Relaxed structures: SnO

In SnO, one Sn atom in 16 was replaced by Cu, Ga or In. All runs used one cell of 32 atoms, in which the atoms and the lattice relaxed.

Cu substituting for Sn in SnO (P4/nmm), 1 in 16, spin-polarized, relaxed in r2SCAN+rVV10:
{"group": "I4mm", "cell": {"a": 10.704, "c": 9.54}, "sites": [["Cu", "2a", 0, 0, 0.5907], ["O", "8c", 0.1251, 0.1251, 0.1165], ["O", "8c", 0.1258, 0.1258, 0.628], ["O", "16e", 0.1244, 0.3746, 0.1229], ["Sn", "2a", 0, 0, 0.9962], ["Sn", "4b", 0, 0.5, 0.0024], ["Sn", "8c", 0.2468, 0.2468, 0.5011], ["Sn", "8d", 0, 0.2471, 0.24], ["Sn", "8d", 0, 0.2534, 0.7456]]}

Cu substituting for Sn in SnO (P4/nmm), 1 in 16, spin-polarized, relaxed in rVV10:
{"group": "I4mm", "cell": {"a": 10.976, "c": 9.886}, "sites": [["Cu", "2a", 0, 0, 0.5925], ["O", "8c", 0.1251, 0.1251, 0.6284], ["O", "8c", 0.1251, 0.1251, 0.117], ["O", "16e", 0.1247, 0.3747, 0.1225], ["Sn", "2a", 0, 0, 0.9992], ["Sn", "4b", 0, 0.5, 0.0041], ["Sn", "8c", 0.2466, 0.2466, 0.5035], ["Sn", "8d", 0, 0.2473, 0.2377], ["Sn", "8d", 0, 0.2538, 0.7433]]}

Ga substituting for Sn in SnO (P4/nmm), 1 in 16, relaxed in r2SCAN+rVV10:
{"group": "I4mm", "cell": {"a": 10.63, "c": 9.417}, "sites": [["Ga", "2a", 0, 0, 0.5106], ["O", "8c", 0.1238, 0.1238, 0.6232], ["O", "8c", 0.1253, 0.1253, 0.1242], ["O", "16e", 0.1252, 0.3748, 0.6253], ["Sn", "2a", 0, 0, 0.0021], ["Sn", "4b", 0, 0.5, 0.0038], ["Sn", "8c", 0.2479, 0.2479, 0.5028], ["Sn", "8d", 0, 0.2469, 0.7449], ["Sn", "8d", 0, 0.2473, 0.2492]]}

Ga substituting for Sn in SnO (P4/nmm), 1 in 16, relaxed in rVV10:
{"group": "I4mm", "cell": {"a": 10.917, "c": 9.799}, "sites": [["Ga", "2a", 0, 0, 0.5132], ["O", "8c", 0.124, 0.124, 0.6235], ["O", "8c", 0.1251, 0.1251, 0.1242], ["O", "16e", 0.1252, 0.3748, 0.6254], ["Sn", "2a", 0, 0, 0.005], ["Sn", "4b", 0, 0.5, 0.0068], ["Sn", "8c", 0.2479, 0.2479, 0.5057], ["Sn", "8d", 0, 0.2467, 0.7422], ["Sn", "8d", 0, 0.2477, 0.2456]]}

In substituting for Sn in SnO (P4/nmm), 1 in 16, relaxed in r2SCAN+rVV10:
{"group": "I4mm", "cell": {"a": 10.671, "c": 9.476}, "sites": [["In", "2a", 0, 0, 0.4913], ["O", "8c", 0.1254, 0.1254, 0.1245], ["O", "8c", 0.1275, 0.1275, 0.6275], ["O", "16e", 0.1242, 0.3752, 0.1249], ["Sn", "2a", 0, 0, 0.0035], ["Sn", "4b", 0, 0.5, 0.0042], ["Sn", "8c", 0.2487, 0.2487, 0.5048], ["Sn", "8d", 0, 0.2477, 0.7453], ["Sn", "8d", 0, 0.2489, 0.2473]]}

In substituting for Sn in SnO (P4/nmm), 1 in 16, relaxed in rVV10:
{"group": "I4mm", "cell": {"a": 10.953, "c": 9.848}, "sites": [["In", "2a", 0, 0, 0.4941], ["O", "8c", 0.1253, 0.1253, 0.1247], ["O", "8c", 0.1275, 0.1275, 0.6273], ["O", "16e", 0.1243, 0.3752, 0.125], ["Sn", "2a", 0, 0, 0.0064], ["Sn", "4b", 0, 0.5, 0.007], ["Sn", "8c", 0.2487, 0.2487, 0.5075], ["Sn", "8d", 0, 0.2474, 0.7427], ["Sn", "8d", 0, 0.2492, 0.2442]]}
